Hf5SnC6 (P-62m)

Hf5SnC6 was built from SiC (P63mc) by relaxing it anew from the wurtzite structure, then replacing Si by Sn, then replacing 83.3% of the Sn by Hf in an ordered pattern.

PBE: plane-wave DFT (VASP), gave the structure
PET-MAD-S 1.6: machine-learned potential, relaxed for itself

Computing times, on virtual CPUs of a shared server
Method | k-points | One run
PBE (VASP) | 6×6×6 | 4 min on 2 CPUs
SCAN (VASP) | 6×6×6 | 11 min on 2 CPUs
PET-MAD-S 1.6 | n/a | under 1 s on 1 CPU
One run is the wall time to compute the 12-atom cell from scratch, at fixed geometry with those k-points, plus any analysis of its bands, orbitals and charges, which differs between methods.

The cell's proportions changed by 36% as it relaxed. The formation energy's elemental references include diamond-cubic C.

Hexagonal, P-62m (No. 189), with a = 6.685 Å, c = 4.650 Å
C 3g (0, 0.6599, 1/2), 2c (1/3, 2/3, 0), 1a (0, 0, 0)
Hf 3f (0, 0.6687, 0), 2d (1/3, 2/3, 1/2)
Sn 1b (0, 0, 1/2)

Hf has 5 C at 2.21 to 2.33 Å; Sn has 5 C at 2.27 to 2.33 Å.

At 0 K, PET-MAD-S 1.6 finds no imaginary vibration in a supercell of 24 atoms.

Property | Method and value
Formation energy (eV/atom) | PBE gives −0.391, PET-MAD-S 1.6 gives −0.543
Volume per atom (Å³) | PBE gives 15.00, PET-MAD-S 1.6 gives 14.97
Bulk modulus (GPa) | PET-MAD-S 1.6 gives 169

It has no band gap in PBE.